Relaxed structures: Ta3NbRu4

Hydrostatic pressure was applied to Ta3NbRu4. The atoms and the lattice relaxed at each pressure.

Ta3NbRu4 (Pmmm), unstable to distortion according to a learned potential, relaxed in PBEsol (Quantum ESPRESSO):
{"group": "Pmmm", "cell": {"a": 3.031, "b": 6.062, "c": 6.757}, "sites": [["Nb", "1h", 0.5, 0.5, 0.5], ["Ru", "4u", 0, 0.2491, 0.2348], ["Ta", "1b", 0.5, 0, 0], ["Ta", "1d", 0.5, 0, 0.5], ["Ta", "1f", 0.5, 0.5, 0]]}

Ta3NbRu4 (Pmmm), at 1.5 GPa, relaxed in r2SCAN (VASP):
{"group": "Pmmm", "cell": {"a": 3.048, "b": 6.096, "c": 6.791}, "sites": [["Nb", "1h", 0.5, 0.5, 0.5], ["Ru", "4u", 0, 0.249, 0.2329], ["Ta", "1b", 0.5, 0, 0], ["Ta", "1d", 0.5, 0, 0.5], ["Ta", "1f", 0.5, 0.5, 0]]}

Ta3NbRu4 (Pmmm), at 1.5 GPa, relaxed in PBEsol (Quantum ESPRESSO):
{"group": "Pmmm", "cell": {"a": 3.026, "b": 6.051, "c": 6.742}, "sites": [["Nb", "1h", 0.5, 0.5, 0.5], ["Ru", "4u", 0, 0.2492, 0.2352], ["Ta", "1b", 0.5, 0, 0], ["Ta", "1d", 0.5, 0, 0.5], ["Ta", "1f", 0.5, 0.5, 0]]}

Ta3NbRu4 (Pmmm), at 3 GPa, relaxed in r2SCAN (VASP):
{"group": "Pmmm", "cell": {"a": 3.043, "b": 6.086, "c": 6.775}, "sites": [["Nb", "1h", 0.5, 0.5, 0.5], ["Ru", "4u", 0, 0.249, 0.2332], ["Ta", "1b", 0.5, 0, 0], ["Ta", "1d", 0.5, 0, 0.5], ["Ta", "1f", 0.5, 0.5, 0]]}

Ta3NbRu4 (Pmmm), at 3 GPa, relaxed in PBEsol (Quantum ESPRESSO):
{"group": "Pmmm", "cell": {"a": 3.021, "b": 6.041, "c": 6.727}, "sites": [["Nb", "1h", 0.5, 0.5, 0.5], ["Ru", "4u", 0, 0.2492, 0.2355], ["Ta", "1b", 0.5, 0, 0], ["Ta", "1d", 0.5, 0, 0.5], ["Ta", "1f", 0.5, 0.5, 0]]}

Ta3NbRu4 (Pmmm), at 6 GPa, relaxed in r2SCAN (VASP):
{"group": "Pmmm", "cell": {"a": 3.033, "b": 6.067, "c": 6.744}, "sites": [["Nb", "1h", 0.5, 0.5, 0.5], ["Ru", "4u", 0, 0.2491, 0.234], ["Ta", "1b", 0.5, 0, 0], ["Ta", "1d", 0.5, 0, 0.5], ["Ta", "1f", 0.5, 0.5, 0]]}

Ta3NbRu4 (Pmmm), at 6 GPa, relaxed in PBEsol (Quantum ESPRESSO):
{"group": "Pmmm", "cell": {"a": 3.011, "b": 6.021, "c": 6.699}, "sites": [["Nb", "1h", 0.5, 0.5, 0.5], ["Ru", "4u", 0, 0.2492, 0.2362], ["Ta", "1b", 0.5, 0, 0], ["Ta", "1d", 0.5, 0, 0.5], ["Ta", "1f", 0.5, 0.5, 0]]}
